Monoclinic NbWS2Se2 from first principles

NbWS2Se2 was built from WSSe (Cm; itself made from WS2 by substitution) by making a 1 + 1 superlattice of W and Nb (100) planes ({0001} on the underlying hexagonal axes).

How was it computed?
PBE+D3(BJ): plane-wave DFT (VASP), gave the structure

Computing times, on virtual CPUs of a shared server
Method | k-points | One run
PBE+D3(BJ) (VASP) | 9×6×3 | 3.4 min on 6 CPUs
r2SCAN (VASP) | 9×6×3 | 4.4 min on 16 CPUs
One run is the wall time to compute the 12-atom cell from scratch, at fixed geometry with those k-points, plus any analysis of its bands, orbitals and charges, which differs between methods.

The density of states is a broadened average over interpolated bands, and can be 20% or more from the value at the Fermi level itself. The formation energy's elemental references include the S8 molecule.

Where are the atoms?
Monoclinic, Pm (No. 6), with a = 5.705 Å, b = 3.289 Å, c = 12.401 Å, β = 99.5°
S 1a (0.212, 0, 0.6306), 1b (0.211, 1/2, 0.1270), 1b (0.122, 1/2, 0.8756), 1a (0.120, 0, 0.3705)
Se 1b (0.719, 1/2, 0.6400), 1a (0.718, 0, 0.1374), 1a (0.618, 0, 0.8656), 1b (0.617, 1/2, 0.3618)
Nb 1a (0.490, 0, 0.5010), 1b (0.010, 1/2, 0.5001)
W 1b (0.493, 1/2, 0.0017), 1a (0.008, 0, 0.0009)

What does the calculation predict?
Property | PBE+D3(BJ)
Formation energy (eV/atom) | −0.869
Volume per atom (Å³) | 19.12
Density of states within 0.4 eV of E_F (states/eV per atom) | 0.37

It has no band gap in PBE+D3(BJ), and the states at the Fermi level are mainly Nb d. The tight-binding model GFN1-xTB disagrees on the volume per atom, giving 17.24 Å³.